V4MoAl (P4/mmm)

The starting structure is a calculated one from the Open Quantum Materials Database.

How was it computed?
The geometry is from r2SCAN (our DFT code, 500 eV cutoff) under symmetry constraints. Values from the hybrid HSE06 (our DFT code), PBEsol (our DFT code) and the machine-learned potential MACE-MPA-0 follow a separate relaxation.

Computing times, on virtual CPUs of a shared Intel Xeon server
Method | k-points | One run
r2SCAN (our DFT code) | 13×13×5 | 56 s on 1 CPU
PBEsol (our DFT code) | 13×13×5 | 56 s on 1 CPU
LAK (VASP) | 13×13×5 | not given
mTASK (VASP) | 13×13×5 | not given
HSE06 (our DFT code) | 11×11×4 | 65 s on 4 CPUs
HISS (our DFT code) | 11×11×4 | 59 s on 4 CPUs
MACE-MPA-0 | n/a | under 1 s on 1 CPU
One run is the wall time to compute the 6-atom cell from scratch, at fixed geometry with those k-points, plus any analysis of its bands, orbitals and charges, which differs between methods.

HSE06 tends to make a metal's bands too wide and its moments too large, so a GGA is often nearer to measurement. The density of states is a broadened average over interpolated bands, and can be 20% or more from the value at the Fermi level itself. The k-mesh alone can make changes of about 3% in the density of states, so its trend here is hardly resolved.

Where are the atoms?
{"space_group": "P4/mmm (No. 123)", "abc_angstrom": [3.076, 3.076, 8.812], "angles": [90, 90, 90], "sites": [["Al", "1d", 0.5, 0.5, 0.5], ["V", "2g", 0, 0, 0.3251], ["V", "2h", 0.5, 0.5, 0.1743], ["Mo", "1a", 0, 0, 0]]}

What does the calculation predict?
Formation energy (eV/atom): r2SCAN gives −0.142, HSE06 gives −0.167, PBEsol gives −0.118, MACE-MPA-0 gives −0.086
Volume per atom (Å³): r2SCAN gives 13.90, HSE06 gives 13.73, PBEsol gives 13.64, MACE-MPA-0 gives 13.97
Bulk modulus (GPa): HSE06 gives 194, PBEsol gives 189, MACE-MPA-0 gives 178
Density of states at E_F (states/eV per atom): r2SCAN gives 0.78, HSE06 gives 0.53, PBEsol gives 0.80
Shear modulus (GPa): PBEsol gives 59, MACE-MPA-0 gives 33
Debye temperature from elasticity (K): PBEsol gives 418, MACE-MPA-0 gives 314

It has no band gap in r2SCAN, and the states at the Fermi level are mainly V d. It has none in HSE06 or HISS either.

What is known of its stability?
At 0 K, r2SCAN finds no imaginary vibration at the zone centre, though the hybrid HISS in our DFT code finds it unstable against strain.